Relaxed structures: SrFe2As2

In SrFe2As2, every Fe atom was replaced by Co, Ru or Pd. Each began in the structure of SrFe2As2, and the atoms and the lattice relaxed within its symmetry.

SrFe2As2 (I4/mmm), relaxed in PBE (VASP) (doubtful):
{"group": "I4/mmm", "cell": {"a": 3.968, "c": 11.614}, "sites": [["As", "4e", 0, 0, 0.3528], ["Fe", "4d", 0, 0.5, 0.25], ["Sr", "2a", 0, 0, 0]]}

SrFe2As2 (I4/mmm), relaxed in PBEsol (GPAW) (doubtful):
{"group": "I4/mmm", "cell": {"a": 3.93, "c": 11.353}, "sites": [["As", "4e", 0, 0, 0.3548], ["Fe", "4d", 0, 0.5, 0.25], ["Sr", "2a", 0, 0, 0]]}

SrFe2As2 (I4/mmm), relaxed in LAK (VASP) (doubtful):
{"group": "I4/mmm", "cell": {"a": 3.985, "c": 11.67}, "sites": [["As", "4e", 0, 0, 0.3509], ["Fe", "4d", 0, 0.5, 0.25], ["Sr", "2a", 0, 0, 0]]}

SrPd2As2 (I4/mmm), relaxed in LAK (VASP):
{"group": "I4/mmm", "cell": {"a": 4.466, "c": 10.451}, "sites": [["As", "4e", 0, 0, 0.3793], ["Pd", "4d", 0, 0.5, 0.25], ["Sr", "2a", 0, 0, 0]]}

SrPd2As2 (I4/mmm), held on the lattice of SrFe2As2, relaxed in PBE (VASP):
{"group": "I4/mmm", "cell": {"a": 3.968, "c": 11.614}, "sites": [["As", "4e", 0, 0, 0.3844], ["Pd", "4d", 0, 0.5, 0.25], ["Sr", "2a", 0, 0, 0]]}
